Relaxed structures: WReS4

Biaxial strain was applied to WReS4 in the (100) plane. Positive strain is tensile. Indices refer to the conventional cell of the ordered crystal (Cm). On the hexagonal axes of the simpler crystal in which W and Re aren't told apart, (100) is of the type {0001}. The atoms and the rest of the lattice relaxed, so that the only stress is the imposed one.

WReS4 (Cm), relaxed in r2SCAN+D3(BJ) (VASP):
{"group": "Cm", "cell": {"a": 12.437, "b": 3.163, "c": 5.501, "beta": 98.57}, "sites": [["Re", "2a", 0.0008, 0.5, 0.4825], ["S", "2a", 0.1231, 0, 0.7089], ["S", "2a", 0.1315, 0.5, 0.2103], ["S", "2a", 0.3704, 0, 0.122], ["S", "2a", 0.3792, 0.5, 0.6272], ["W", "2a", 0.0011, 0, 0.0178]]}

WReS4 (Cm), -1.5% biaxial strain in the (100) plane, relaxed in r2SCAN+D3(BJ) (VASP):
{"group": "Cm", "cell": {"a": 12.572, "b": 3.115, "c": 5.418, "beta": 98.38}, "sites": [["Re", "2a", 0.0008, 0.5, 0.4822], ["S", "2a", 0.1237, 0, 0.7095], ["S", "2a", 0.1322, 0.5, 0.2106], ["S", "2a", 0.3698, 0, 0.1214], ["S", "2a", 0.3786, 0.5, 0.6271], ["W", "2a", 0.0011, 0, 0.0179]]}

WReS4 (Cm), -1.5% biaxial strain in the (100) plane, relaxed in PBE+D3(BJ) (VASP):
{"group": "Cm", "cell": {"a": 12.339, "b": 3.086, "c": 5.373, "beta": 98.5}, "sites": [["Re", "2a", 0.4993, 0, 0.516], ["S", "2a", 0.1262, 0, 0.3747], ["S", "2a", 0.1343, 0.5, 0.8801], ["S", "2a", 0.3637, 0, 0.7876], ["S", "2a", 0.3714, 0.5, 0.2887], ["W", "2a", 0.4989, 0.5, 0.9841]]}

WReS4 (Cm), +1.5% biaxial strain in the (100) plane, relaxed in r2SCAN+D3(BJ) (VASP):
{"group": "Cm", "cell": {"a": 12.307, "b": 3.21, "c": 5.583, "beta": 98.82}, "sites": [["Re", "2a", 0.4991, 0, 0.5153], ["S", "2a", 0.1204, 0, 0.3736], ["S", "2a", 0.1284, 0.5, 0.8771], ["S", "2a", 0.3697, 0, 0.7895], ["S", "2a", 0.3774, 0.5, 0.2919], ["W", "2a", 0.499, 0.5, 0.9839]]}

WReS4 (Cm), +1.5% biaxial strain in the (100) plane, relaxed in PBE+D3(BJ) (VASP):
{"group": "Cm", "cell": {"a": 12.081, "b": 3.18, "c": 5.537, "beta": 98.97}, "sites": [["Re", "2a", 0.4992, 0, 0.5173], ["S", "2a", 0.1244, 0, 0.3744], ["S", "2a", 0.1336, 0.5, 0.8798], ["S", "2a", 0.3644, 0, 0.7879], ["S", "2a", 0.3732, 0.5, 0.2894], ["W", "2a", 0.499, 0.5, 0.9825]]}

WReS4 (Cm), +3% biaxial strain in the (100) plane, relaxed in r2SCAN+D3(BJ) (VASP):
{"group": "Cm", "cell": {"a": 12.177, "b": 3.258, "c": 5.666, "beta": 99.1}, "sites": [["Re", "2a", 0.001, 0.5, 0.4888], ["S", "2a", 0.1224, 0, 0.7071], ["S", "2a", 0.1287, 0.5, 0.211], ["S", "2a", 0.3731, 0, 0.124], ["S", "2a", 0.3799, 0.5, 0.6249], ["W", "2a", 0.0009, 0, 0.0128]]}

WReS4 (Cm), +3% biaxial strain in the (100) plane, relaxed in PBE+D3(BJ) (VASP):
{"group": "Cm", "cell": {"a": 11.951, "b": 3.227, "c": 5.618, "beta": 99.22}, "sites": [["Re", "2a", 0.4992, 0, 0.5152], ["S", "2a", 0.1239, 0, 0.3751], ["S", "2a", 0.1325, 0.5, 0.8789], ["S", "2a", 0.3656, 0, 0.7877], ["S", "2a", 0.3737, 0.5, 0.2903], ["W", "2a", 0.499, 0.5, 0.984]]}

WReS4 (Cm), +3% biaxial strain in the (100) plane, other dimensions held, relaxed in r2SCAN+D3(BJ) (VASP):
{"group": "Cm", "cell": {"a": 12.449, "b": 3.258, "c": 5.666, "beta": 98.84}, "sites": [["Re", "2a", 0.001, 0.5, 0.4885], ["S", "2a", 0.1197, 0, 0.706], ["S", "2a", 0.1262, 0.5, 0.2098], ["S", "2a", 0.3757, 0, 0.1252], ["S", "2a", 0.3825, 0.5, 0.626], ["W", "2a", 0.001, 0, 0.0131]]}

WReS4 (Cm), +3% biaxial strain in the (100) plane, other dimensions held, relaxed in PBE+D3(BJ) (VASP):
{"group": "Cm", "cell": {"a": 12.221, "b": 3.227, "c": 5.618, "beta": 98.99}, "sites": [["Re", "2a", 0.4991, 0, 0.5156], ["S", "2a", 0.1213, 0, 0.3742], ["S", "2a", 0.1299, 0.5, 0.8778], ["S", "2a", 0.3682, 0, 0.7887], ["S", "2a", 0.3764, 0.5, 0.2912], ["W", "2a", 0.499, 0.5, 0.9837]]}
